HgZn5S5Se (P3m1)

HgZn5S5Se was built from CdZn5S5Se (P3m1; itself made from ZnS by substitution) by replacing Cd by Hg.

Structure relaxed by r2SCAN in our DFT code. Also run on that structure: the hybrid HSE06 (VASP).

Computing times, on virtual CPUs of a shared AMD EPYC server
Method | k-points | One run
r2SCAN (our DFT code) | 7×7×1 | 48 s on 1 CPU
LAK (VASP) | 7×7×1 | not given
MVS (VASP) | 7×7×1 | not given
CAM-B3LYP (VASP) | 4×4×1 | not given
HSE06 (VASP) | 4×4×1 | not given
One run is the wall time to compute the 12-atom cell from scratch, at fixed geometry with those k-points, plus any analysis of its bands, orbitals and charges, which differs between methods.

Spin-orbit coupling is left out of the properties listed below, though the crystal holds Hg. The formation energy's elemental references include the S8 molecule. For the thermal conductivity, force constants were fitted to randomly displaced supercells, with k-meshes of their own, for the phonons' Boltzmann equation with three-phonon, four-phonon and isotope scattering. The crystal is perfect, ordered and at its 0 K volume, and conduction and scattering by electrons are left out. With r2SCAN or PBEsol, half of about 90 measured crystals came within a fifth and nine in ten within a factor of 2, not counting the softest and most anharmonic, for which no value is given. Heat that tunnels between modes is added, by Wigner's formula. A random alloy can conduct several times less than an ordered one, and tens of times less if its masses differ widely. A learned potential lacks long-range dipole forces, and is typically 10 to 25% from DFT.

Method | Band gap (eV) | Formation energy (eV/atom) | Volume per atom (Å³) | Mean lattice thermal conductivity at 300 K (W/(m K))
r2SCAN | 1.25 | −0.820 | 21.07 | 3.2
HSE06 | 1.87 | n/a | n/a | n/a

In r2SCAN the gap is direct; the valence edge is mainly S p and Se p. CAM-B3LYP typically makes a semiconductor's gap 2.5 eV too wide. The hybrid CAM-B3LYP in the program VASP disagrees on the band gap, giving 4.56 eV. PBEsol+D3(BJ) in the program GPAW disagrees on the band gap, giving 0.75 eV.

At 0 K, r2SCAN finds no imaginary vibration at the zone centre.

data_HgZn5S5Se
_symmetry_space_group_name_H-M 'P3m1'
_symmetry_Int_Tables_number 156
_cell_length_a 3.891
_cell_length_b 3.891
_cell_length_c 19.284
_cell_angle_alpha 90
_cell_angle_beta 90
_cell_angle_gamma 120
loop_
_atom_site_label
_atom_site_fract_x
_atom_site_fract_y
_atom_site_fract_z
S1 0.6667 0.3333 0.4649
S2 0.6667 0.3333 0.7843
S3 0.3333 0.6667 0.3059
S4 0 0 0.6249
S5 0 0 0.1158
Zn1 0.3333 0.6667 0.8226
Zn2 0.6667 0.3333 0.3439
Zn3 0.6667 0.3333 0.6634
Zn4 0 0 0.5038
Zn5 0 0 0.9958
Se1 0.3333 0.6667 0.9494
Hg1 0.3333 0.6667 0.1752